Computed properties of La2Cu2Ag (Immm)

This crystal was built from La2Cu2Zn (Immm) by replacing Zn by Ag.

VASP relaxed the cell in r2SCAN, with PBE PAW potentials (Cu, Ag, La), a 500 eV cutoff, Gaussian smearing of 0.1 eV. A copy was also relaxed with PBEsol (VASP).

Computing times, on virtual CPUs of a shared Intel Xeon server
Method | k-points | One run
r2SCAN (VASP) | 11×11×11 | 5.5 min on 16 CPUs
PBEsol (VASP) | 11×11×11 | 2.6 min on 6 CPUs
One run is the wall time to compute the 5-atom cell from scratch, at fixed geometry with those k-points, plus any analysis of its bands, orbitals and charges, which differs between methods.

The density of states is a broadened average over interpolated bands, and can be 20% or more from the value at the Fermi level itself.

The crystal is orthorhombic (Immm). Its primitive cell in extended XYZ format, in Å:
5
Lattice="-2.3043 2.742 4.4311 2.3043 -2.742 4.4311 2.3043 2.742 -4.4311" pbc="T T T"
Cu 0 1.479 0
Cu 0 4.005 0
Ag 2.304 0 0
La 0 0 2.654
La 0 0 6.208

Property | r2SCAN | PBEsol
Formation energy (eV/atom) | −0.194 | −0.181
Volume per atom (Å³) | 22.40 | 21.47
Density of states at E_F (states/eV per atom) | 0.64 | 0.67

It has no band gap in r2SCAN. BEEF-vdW in the program VASP has no result, as it relaxes the parent to another structure. OptPBE-vdW in the program VASP has no result, as it relaxes the parent to another structure.